Crystal record: MoRuSi (P-62m)

The starting structure is that of ZrRuSi (P-62m), with Zr replaced by Mo.

Structure relaxed by PBE in the program VASP. Relaxed separately: the machine-learned potential PET-OMat-S.

Computing times, on virtual CPUs of a shared server
Method | k-points | One run
PBE (VASP) | 6×6×8 | 2.6 min on 1 CPU
r2SCAN+rVV10 (VASP) | 6×6×8 | 4.4 min on 1 CPU
PET-OMat-S | n/a | under 1 s on 1 CPU
One run is the wall time to compute the 9-atom cell from scratch, at fixed geometry with those k-points, plus any analysis of its bands, orbitals and charges, which differs between methods.

The density of states is a broadened average over interpolated bands, and can be 20% or more from the value at the Fermi level itself.

data_MoRuSi
_symmetry_space_group_name_H-M 'P-62m'
_symmetry_Int_Tables_number 189
_cell_length_a 6.194
_cell_length_b 6.194
_cell_length_c 3.847
_cell_angle_alpha 90
_cell_angle_beta 90
_cell_angle_gamma 120
loop_
_atom_site_label
_atom_site_fract_x
_atom_site_fract_y
_atom_site_fract_z
Si1 0 0 0.5
Si2 0.3333 0.6667 0
Mo1 0 0.5769 0.5
Ru1 0 0.2514 0

At 0 K, PET-OMat-S finds it unstable, with imaginary vibration in a supercell of 72 atoms (down to 59i cm⁻¹).

Property | PBE | PET-OMat-S
Formation energy (eV/atom) | −0.339 | −0.348
Volume per atom (Å³) | 14.20 | 14.15
Bulk modulus (GPa) | n/a | 242
Density of states at E_F (states/eV per atom) | 1.23 | n/a

It has no band gap in PBE, and the states at the Fermi level are mainly Mo d and Ru d.